Relaxed structures: RbY2TlSe4

In RbY2TlSe4, every Y atom was replaced by In or La. Each began in the structure of RbY2TlSe4, and the atoms and the lattice relaxed within its symmetry.

RbY2TlSe4 (P-6m2), relaxed in MS2 (GPAW):
{"group": "P-6m2", "cell": {"a": 4.176, "c": 15.663}, "sites": [["Rb", "1a", 0, 0, 0], ["Se", "2g", 0, 0, 0.356], ["Se", "2h", "1/3", "2/3", 0.1548], ["Tl", "1d", "1/3", "2/3", 0.5], ["Y", "2i", "2/3", "1/3", 0.2554]]}

RbIn2TlSe4 (P-6m2), relaxed in MS2 (GPAW):
{"group": "P-6m2", "cell": {"a": 4.05, "c": 15.491}, "sites": [["In", "2i", "2/3", "1/3", 0.257], ["Rb", "1a", 0, 0, 0], ["Se", "2g", 0, 0, 0.3544], ["Se", "2h", "1/3", "2/3", 0.1604], ["Tl", "1d", "1/3", "2/3", 0.5]]}

RbLa2TlSe4 (P-6m2), held on the lattice of RbY2TlSe4, relaxed in r2SCAN (our DFT code):
{"group": "P-6m2", "cell": {"a": 4.19, "c": 15.732}, "sites": [["La", "2i", "2/3", "1/3", 0.2543], ["Rb", "1a", 0, 0, 0], ["Se", "2g", 0, 0, 0.3627], ["Se", "2h", "1/3", "2/3", 0.1458], ["Tl", "1d", "1/3", "2/3", 0.5]]}

RbLa2TlSe4 (P-6m2), held on the lattice of RbY2TlSe4, relaxed in PBEsol (our DFT code):
{"group": "P-6m2", "cell": {"a": 4.131, "c": 15.5}, "sites": [["La", "2i", "2/3", "1/3", 0.2549], ["Rb", "1a", 0, 0, 0], ["Se", "2g", 0, 0, 0.3646], ["Se", "2h", "1/3", "2/3", 0.1455], ["Tl", "1d", "1/3", "2/3", 0.5]]}
